Relaxed structures: CuAlCr4S8

In CuAlCr4S8, one Cr atom in 8 was replaced by Co, Ni or Cd. All runs used one cell of 28 atoms, in which the atoms and the lattice relaxed.

CuAlCr4S8 (I-4m2), spin-polarized, relaxed in PBE:
{"group": "I-4m2", "cell": {"a": 7.047, "c": 9.961}, "sites": [["Al", "2b", 0, 0, 0.5], ["Cr", "8i", 0, 0.2427, 0.1213], ["Cu", "2d", 0, 0.5, 0.75], ["S", "8i", 0, 0.2324, 0.8837], ["S", "8i", 0, 0.2661, 0.367]]}

Co substituting for Cr in CuAlCr4S8 (I-4m2), 1 in 8, spin-polarized, relaxed in PBE:
28
Lattice="3.5047 -3.5047 -4.9564 3.5043 -3.5102 4.96 -7.0013 -7.0072 0.0042" pbc="T T T"
S 1.918 -3.567 -3.797
Cr -3.501 -8.837 -3.744
S -1.855 -7.016 -3.637
Cu 0.033 -3.494 -2.463
S 3.51 -5.357 -1.392
S -3.5 -8.649 -1.315
S -3.503 -5.368 -1.307
S 0.009 -8.642 -1.159
Cr -5.312 -7.026 -1.183
Cr -1.697 -7.008 -1.201
Cr 1.718 -6.995 -1.216
S 0.005 -5.375 -1.152
S -0.004 -1.645 -1.078
Al -3.479 -3.492 0.009
Al 3.482 -3.512 -0.011
Cr 0.007 -8.713 1.209
S -5.423 -7.075 1.168
S -1.631 -7.002 1.161
S 1.65 -6.994 1.156
Cr 0.006 -5.284 1.204
Co -0.001 -1.707 1.206
S -1.648 -10.533 1.327
S -1.585 -3.438 1.31
S 1.597 -3.444 1.314
Cu -3.53 -7.027 2.472
S 0.003 -5.141 3.637
S -3.498 -8.894 3.816
Cr 1.802 -3.513 3.758

Ni substituting for Cr in CuAlCr4S8 (I-4m2), 1 in 8, spin-polarized, relaxed in PBE:
28
Lattice="3.509 -3.509 -4.9624 3.5133 -3.516 4.9705 -7.0136 -7.0163 0.0019" pbc="T T T"
Cr -3.509 -8.837 -3.752
S 1.891 -3.527 -3.816
S -1.861 -7.022 -3.639
Cu 0.024 -3.488 -2.479
S -3.507 -8.673 -1.31
S -3.506 -5.377 -1.313
S 3.522 -5.38 -1.347
S 0.004 -8.654 -1.158
Cr -5.317 -7.029 -1.195
Cr -1.702 -7.021 -1.202
Cr 1.72 -7.011 -1.21
S 0.005 -5.383 -1.153
S -0.007 -1.629 -1.132
Al -3.486 -3.506 0.014
Al 3.501 -3.536 0.014
Cr 0.007 -8.726 1.213
S -5.42 -7.057 1.157
S -1.635 -7.015 1.159
S 1.641 -7.016 1.159
Cr 0.008 -5.299 1.211
Ni -0.007 -1.7 1.197
S -1.63 -10.533 1.333
S -1.601 -3.468 1.32
S 1.627 -3.486 1.332
Cu -3.538 -7.031 2.47
S 0.007 -5.155 3.65
S -3.498 -8.9 3.82
Cr 1.806 -3.513 3.761

Cd substituting for Cr in CuAlCr4S8 (I-4m2), 1 in 8, spin-polarized, relaxed in PBE:
28
Lattice="3.544 -3.544 -5.0119 3.5511 -3.5657 5.0324 -7.0851 -7.0997 0.0103" pbc="T T T"
S -3.546 -8.781 -1.31
Cr -1.725 -7.114 -1.201
Cr 1.709 -7.13 -1.182
S -0.003 -5.464 -1.15
S 3.53 -5.497 -1.18
S -0.013 -8.758 -1.119
Al -3.567 -3.591 0.017
Al 3.571 -3.581 0.045
S -5.287 -6.874 1.122
S 5.364 -6.938 1.148
Cr 0.016 -12.468 1.235
Cr 0.004 -8.836 1.239
S -1.632 -7.138 1.172
S 1.631 -7.138 1.188
Cr -0.002 -5.419 1.239
Cd 0.013 -1.729 1.232
S -1.615 -10.631 1.363
S 1.644 -10.636 1.37
S -1.77 -3.735 1.39
S 1.726 -3.693 1.372
Cu -3.505 -7.078 2.526
Cu 3.537 -7.101 2.51
S 0.016 -9.009 3.671
S 0.009 -5.246 3.716
S 3.569 -5.142 3.687
Cr -1.809 -10.643 3.815
Cr 1.825 -3.54 3.794
S -3.531 -8.993 3.863
